Relaxed structures: InSe

A uniaxial stress strained InSe along [0001]. Positive strain is tensile. The atoms and the rest of the lattice relaxed, so that the only stress is the imposed one.

InSe (P-6m2), +0.8% uniaxial strain along [0001], relaxed in HSE06+D3 (VASP):
{"group": "P-6m2", "cell": {"a": 4.026, "c": 17.251}, "sites": [["In", "2g", 0, 0, 0.0809], ["In", "2h", "1/3", "2/3", 0.4191], ["Se", "2g", 0, 0, 0.3466], ["Se", "2i", "2/3", "1/3", 0.1534]]}

InSe (P-6m2), +0.8% uniaxial strain along [0001], relaxed in rVV10 (our DFT code):
{"group": "P-6m2", "cell": {"a": 4.114, "c": 16.819}, "sites": [["In", "2g", 0, 0, 0.0845], ["In", "2h", "1/3", "2/3", 0.4155], ["Se", "2g", 0, 0, 0.3391], ["Se", "2i", "2/3", "1/3", 0.161]]}

InSe (P-6m2), +0.8% uniaxial strain along [0001], relaxed in r2SCAN+D3(BJ) (our DFT code):
{"group": "P-6m2", "cell": {"a": 4.019, "c": 17.007}, "sites": [["In", "2g", 0, 0, 0.082], ["In", "2h", "1/3", "2/3", 0.418], ["Se", "2g", 0, 0, 0.3436], ["Se", "2i", "2/3", "1/3", 0.1565]]}

InSe (P-6m2), +0.8% uniaxial strain along [0001], relaxed in LDA (GPAW):
{"group": "P-6m2", "cell": {"a": 3.957, "c": 16.346}, "sites": [["In", "2g", 0, 0, 0.0836], ["In", "2h", "1/3", "2/3", 0.4164], ["Se", "2g", 0, 0, 0.3385], ["Se", "2i", "2/3", "1/3", 0.1616]]}

InSe (P-6m2), +1.6% uniaxial strain along [0001], relaxed in HSE06+D3 (VASP):
{"group": "P-6m2", "cell": {"a": 4.025, "c": 17.388}, "sites": [["In", "2g", 0, 0, 0.0803], ["In", "2h", "1/3", "2/3", 0.4197], ["Se", "2g", 0, 0, 0.3476], ["Se", "2i", "2/3", "1/3", 0.1524]]}

InSe (P-6m2), +1.6% uniaxial strain along [0001], relaxed in rVV10 (our DFT code):
{"group": "P-6m2", "cell": {"a": 4.107, "c": 16.953}, "sites": [["In", "2g", 0, 0, 0.0839], ["In", "2h", "1/3", "2/3", 0.4161], ["Se", "2g", 0, 0, 0.3399], ["Se", "2i", "2/3", "1/3", 0.1602]]}

InSe (P-6m2), +1.6% uniaxial strain along [0001], relaxed in r2SCAN+D3(BJ) (our DFT code):
{"group": "P-6m2", "cell": {"a": 4.016, "c": 17.142}, "sites": [["In", "2g", 0, 0, 0.0814], ["In", "2h", "1/3", "2/3", 0.4186], ["Se", "2g", 0, 0, 0.3445], ["Se", "2i", "2/3", "1/3", 0.1555]]}

InSe (P-6m2), +1.6% uniaxial strain along [0001], relaxed in LDA (GPAW):
{"group": "P-6m2", "cell": {"a": 3.953, "c": 16.476}, "sites": [["In", "2g", 0, 0, 0.0831], ["In", "2h", "1/3", "2/3", 0.4169], ["Se", "2g", 0, 0, 0.3394], ["Se", "2i", "2/3", "1/3", 0.1607]]}

InSe (P-6m2), +2.4% uniaxial strain along [0001], relaxed in HSE06+D3 (VASP):
{"group": "P-6m2", "cell": {"a": 4.022, "c": 17.525}, "sites": [["In", "2g", 0, 0, 0.0797], ["In", "2h", "1/3", "2/3", 0.4203], ["Se", "2g", 0, 0, 0.3486], ["Se", "2i", "2/3", "1/3", 0.1514]]}

InSe (P-6m2), +2.4% uniaxial strain along [0001], relaxed in rVV10 (our DFT code):
{"group": "P-6m2", "cell": {"a": 4.1, "c": 17.086}, "sites": [["In", "2g", 0, 0, 0.0833], ["In", "2h", "1/3", "2/3", 0.4167], ["Se", "2g", 0, 0, 0.3407], ["Se", "2i", "2/3", "1/3", 0.1594]]}

InSe (P-6m2), +2.4% uniaxial strain along [0001], relaxed in r2SCAN+D3(BJ) (our DFT code):
{"group": "P-6m2", "cell": {"a": 4.013, "c": 17.277}, "sites": [["In", "2g", 0, 0, 0.0809], ["In", "2h", "1/3", "2/3", 0.4191], ["Se", "2g", 0, 0, 0.3454], ["Se", "2i", "2/3", "1/3", 0.1546]]}

InSe (P-6m2), +2.4% uniaxial strain along [0001], relaxed in LDA (GPAW):
{"group": "P-6m2", "cell": {"a": 3.949, "c": 16.606}, "sites": [["In", "2g", 0, 0, 0.0825], ["In", "2h", "1/3", "2/3", 0.4175], ["Se", "2g", 0, 0, 0.3403], ["Se", "2i", "2/3", "1/3", 0.1597]]}

InSe (P-6m2), +2.4% uniaxial strain along [0001], other dimensions held, relaxed in HSE06+D3 (VASP):
{"group": "P-6m2", "cell": {"a": 4.029, "c": 17.525}, "sites": [["In", "2g", 0, 0, 0.0798], ["In", "2h", "1/3", "2/3", 0.4202], ["Se", "2g", 0, 0, 0.3488], ["Se", "2i", "2/3", "1/3", 0.1513]]}

InSe (P-6m2), +2.4% uniaxial strain along [0001], other dimensions held, relaxed in rVV10 (our DFT code):
{"group": "P-6m2", "cell": {"a": 4.12, "c": 17.086}, "sites": [["In", "2g", 0, 0, 0.0834], ["In", "2h", "1/3", "2/3", 0.4166], ["Se", "2g", 0, 0, 0.3411], ["Se", "2i", "2/3", "1/3", 0.1589]]}

InSe (P-6m2), +2.4% uniaxial strain along [0001], other dimensions held, relaxed in r2SCAN+D3(BJ) (our DFT code):
{"group": "P-6m2", "cell": {"a": 4.023, "c": 17.277}, "sites": [["In", "2g", 0, 0, 0.0809], ["In", "2h", "1/3", "2/3", 0.4191], ["Se", "2g", 0, 0, 0.3457], ["Se", "2i", "2/3", "1/3", 0.1543]]}

InSe (P-6m2), +2.4% uniaxial strain along [0001], other dimensions held, relaxed in LDA (GPAW):
{"group": "P-6m2", "cell": {"a": 3.963, "c": 16.606}, "sites": [["In", "2g", 0, 0, 0.0826], ["In", "2h", "1/3", "2/3", 0.4174], ["Se", "2g", 0, 0, 0.3407], ["Se", "2i", "2/3", "1/3", 0.1594]]}
